Relaxed structures: Zr2MoAu

Biaxial strain was applied to Zr2MoAu in the (001) plane. Positive strain is tensile. The atoms and the rest of the lattice relaxed, so that the only stress is the imposed one.

Zr2MoAu (Fm-3m), relaxed in MS-PBEl (VASP):
{"group": "Fm-3m", "cell": {"a": 6.719}, "sites": [["Au", "4b", 0, 0, 0.5], ["Mo", "4a", 0, 0, 0], ["Zr", "8c", 0.25, 0.25, 0.25]]}

Zr2MoAu (Fm-3m), relaxed in r2SCAN+D3(BJ)-ATM+SOC (our DFT code):
{"group": "Fm-3m", "cell": {"a": 6.706}, "sites": [["Au", "4b", 0, 0, 0.5], ["Mo", "4a", 0, 0, 0], ["Zr", "8c", 0.25, 0.25, 0.25]]}

Zr2MoAu (Fm-3m), relaxed in HISS (our DFT code):
{"group": "Fm-3m", "cell": {"a": 6.713}, "sites": [["Au", "4b", 0, 0, 0.5], ["Mo", "4a", 0, 0, 0], ["Zr", "8c", 0.25, 0.25, 0.25]]}

Zr2MoAu (Fm-3m), +1% biaxial strain in the (001) plane, relaxed in r2SCAN (our DFT code):
{"group": "I4/mmm", "cell": {"a": 4.808, "c": 6.651}, "sites": [["Au", "2b", 0, 0, 0.5], ["Mo", "2a", 0, 0, 0], ["Zr", "4d", 0, 0.5, 0.25]]}

Zr2MoAu (Fm-3m), +1% biaxial strain in the (001) plane, relaxed in PBEsol (our DFT code):
{"group": "I4/mmm", "cell": {"a": 4.762, "c": 6.584}, "sites": [["Au", "2b", 0, 0, 0.5], ["Mo", "2a", 0, 0, 0], ["Zr", "4d", 0, 0.5, 0.25]]}

Zr2MoAu (Fm-3m), +1% biaxial strain in the (001) plane, relaxed in MS-PBEl (VASP):
{"group": "I4/mmm", "cell": {"a": 4.798, "c": 6.638}, "sites": [["Au", "2b", 0, 0, 0.5], ["Mo", "2a", 0, 0, 0], ["Zr", "4d", 0, 0.5, 0.25]]}

Zr2MoAu (Fm-3m), +1% biaxial strain in the (001) plane, relaxed in r2SCAN+D3(BJ)-ATM+SOC (our DFT code):
{"group": "I4/mmm", "cell": {"a": 4.79, "c": 6.626}, "sites": [["Au", "2b", 0, 0, 0.5], ["Mo", "2a", 0, 0, 0], ["Zr", "4d", 0, 0.5, 0.25]]}

Zr2MoAu (Fm-3m), +1% biaxial strain in the (001) plane, relaxed in HSE06 (our DFT code):
{"group": "I4/mmm", "cell": {"a": 4.794, "c": 6.637}, "sites": [["Au", "2b", 0, 0, 0.5], ["Mo", "2a", 0, 0, 0], ["Zr", "4d", 0, 0.5, 0.25]]}

Zr2MoAu (Fm-3m), +1% biaxial strain in the (001) plane, relaxed in HISS (our DFT code):
{"group": "I4/mmm", "cell": {"a": 4.794, "c": 6.649}, "sites": [["Au", "2b", 0, 0, 0.5], ["Mo", "2a", 0, 0, 0], ["Zr", "4d", 0, 0.5, 0.25]]}

Zr2MoAu (Fm-3m), +2% biaxial strain in the (001) plane, relaxed in r2SCAN (our DFT code):
{"group": "I4/mmm", "cell": {"a": 4.855, "c": 6.58}, "sites": [["Au", "2b", 0, 0, 0.5], ["Mo", "2a", 0, 0, 0], ["Zr", "4d", 0, 0.5, 0.25]]}

Zr2MoAu (Fm-3m), +2% biaxial strain in the (001) plane, relaxed in PBEsol (our DFT code):
{"group": "I4/mmm", "cell": {"a": 4.809, "c": 6.508}, "sites": [["Au", "2b", 0, 0, 0.5], ["Mo", "2a", 0, 0, 0], ["Zr", "4d", 0, 0.5, 0.25]]}

Zr2MoAu (Fm-3m), +2% biaxial strain in the (001) plane, relaxed in MS-PBEl (VASP):
{"group": "I4/mmm", "cell": {"a": 4.846, "c": 6.566}, "sites": [["Au", "2b", 0, 0, 0.5], ["Mo", "2a", 0, 0, 0], ["Zr", "4d", 0, 0.5, 0.25]]}

Zr2MoAu (Fm-3m), +2% biaxial strain in the (001) plane, relaxed in r2SCAN+D3(BJ)-ATM+SOC (our DFT code):
{"group": "I4/mmm", "cell": {"a": 4.837, "c": 6.555}, "sites": [["Au", "2b", 0, 0, 0.5], ["Mo", "2a", 0, 0, 0], ["Zr", "4d", 0, 0.5, 0.25]]}

Zr2MoAu (Fm-3m), +2% biaxial strain in the (001) plane, relaxed in HSE06 (our DFT code):
{"group": "I4/mmm", "cell": {"a": 4.841, "c": 6.572}, "sites": [["Au", "2b", 0, 0, 0.5], ["Mo", "2a", 0, 0, 0], ["Zr", "4d", 0, 0.5, 0.25]]}

Zr2MoAu (Fm-3m), +2% biaxial strain in the (001) plane, relaxed in HISS (our DFT code):
{"group": "I4/mmm", "cell": {"a": 4.842, "c": 6.591}, "sites": [["Au", "2b", 0, 0, 0.5], ["Mo", "2a", 0, 0, 0], ["Zr", "4d", 0, 0.5, 0.25]]}

Zr2MoAu (Fm-3m), +3% biaxial strain in the (001) plane, relaxed in r2SCAN (our DFT code):
{"group": "I4/mmm", "cell": {"a": 4.903, "c": 6.515}, "sites": [["Au", "2b", 0, 0, 0.5], ["Mo", "2a", 0, 0, 0], ["Zr", "4d", 0, 0.5, 0.25]]}

Zr2MoAu (Fm-3m), +3% biaxial strain in the (001) plane, relaxed in PBEsol (our DFT code):
{"group": "I4/mmm", "cell": {"a": 4.857, "c": 6.437}, "sites": [["Au", "2b", 0, 0, 0.5], ["Mo", "2a", 0, 0, 0], ["Zr", "4d", 0, 0.5, 0.25]]}

Zr2MoAu (Fm-3m), +3% biaxial strain in the (001) plane, relaxed in LDA (GPAW):
{"group": "I4/mmm", "cell": {"a": 4.818, "c": 6.378}, "sites": [["Au", "2b", 0, 0, 0.5], ["Mo", "2a", 0, 0, 0], ["Zr", "4d", 0, 0.5, 0.25]]}

Zr2MoAu (Fm-3m), +3% biaxial strain in the (001) plane, relaxed in MS-PBEl (VASP):
{"group": "I4/mmm", "cell": {"a": 4.893, "c": 6.501}, "sites": [["Au", "2b", 0, 0, 0.5], ["Mo", "2a", 0, 0, 0], ["Zr", "4d", 0, 0.5, 0.25]]}

Zr2MoAu (Fm-3m), +3% biaxial strain in the (001) plane, relaxed in r2SCAN+D3(BJ)-ATM+SOC (our DFT code):
{"group": "I4/mmm", "cell": {"a": 4.884, "c": 6.49}, "sites": [["Au", "2b", 0, 0, 0.5], ["Mo", "2a", 0, 0, 0], ["Zr", "4d", 0, 0.5, 0.25]]}

Zr2MoAu (Fm-3m), +3% biaxial strain in the (001) plane, relaxed in HSE06 (our DFT code):
{"group": "I4/mmm", "cell": {"a": 4.889, "c": 6.514}, "sites": [["Au", "2b", 0, 0, 0.5], ["Mo", "2a", 0, 0, 0], ["Zr", "4d", 0, 0.5, 0.25]]}

Zr2MoAu (Fm-3m), +3% biaxial strain in the (001) plane, relaxed in HISS (our DFT code):
{"group": "I4/mmm", "cell": {"a": 4.889, "c": 6.536}, "sites": [["Au", "2b", 0, 0, 0.5], ["Mo", "2a", 0, 0, 0], ["Zr", "4d", 0, 0.5, 0.25]]}

Zr2MoAu (Fm-3m), +3% biaxial strain in the (001) plane, other dimensions held, relaxed in r2SCAN (our DFT code):
{"group": "I4/mmm", "cell": {"a": 4.903, "c": 6.732}, "sites": [["Au", "2b", 0, 0, 0.5], ["Mo", "2a", 0, 0, 0], ["Zr", "4d", 0, 0.5, 0.25]]}

Zr2MoAu (Fm-3m), +3% biaxial strain in the (001) plane, other dimensions held, relaxed in PBEsol (our DFT code):
{"group": "I4/mmm", "cell": {"a": 4.857, "c": 6.668}, "sites": [["Au", "2b", 0, 0, 0.5], ["Mo", "2a", 0, 0, 0], ["Zr", "4d", 0, 0.5, 0.25]]}

Zr2MoAu (Fm-3m), +3% biaxial strain in the (001) plane, other dimensions held, relaxed in MS-PBEl (VASP):
{"group": "I4/mmm", "cell": {"a": 4.893, "c": 6.719}, "sites": [["Au", "2b", 0, 0, 0.5], ["Mo", "2a", 0, 0, 0], ["Zr", "4d", 0, 0.5, 0.25]]}

Zr2MoAu (Fm-3m), +3% biaxial strain in the (001) plane, other dimensions held, relaxed in r2SCAN+D3(BJ)-ATM+SOC (our DFT code):
{"group": "I4/mmm", "cell": {"a": 4.884, "c": 6.706}, "sites": [["Au", "2b", 0, 0, 0.5], ["Mo", "2a", 0, 0, 0], ["Zr", "4d", 0, 0.5, 0.25]]}

Zr2MoAu (Fm-3m), +3% biaxial strain in the (001) plane, other dimensions held, relaxed in HSE06 (our DFT code):
{"group": "I4/mmm", "cell": {"a": 4.889, "c": 6.712}, "sites": [["Au", "2b", 0, 0, 0.5], ["Mo", "2a", 0, 0, 0], ["Zr", "4d", 0, 0.5, 0.25]]}

Zr2MoAu (Fm-3m), +3% biaxial strain in the (001) plane, other dimensions held, relaxed in HISS (our DFT code):
{"group": "I4/mmm", "cell": {"a": 4.889, "c": 6.713}, "sites": [["Au", "2b", 0, 0, 0.5], ["Mo", "2a", 0, 0, 0], ["Zr", "4d", 0, 0.5, 0.25]]}
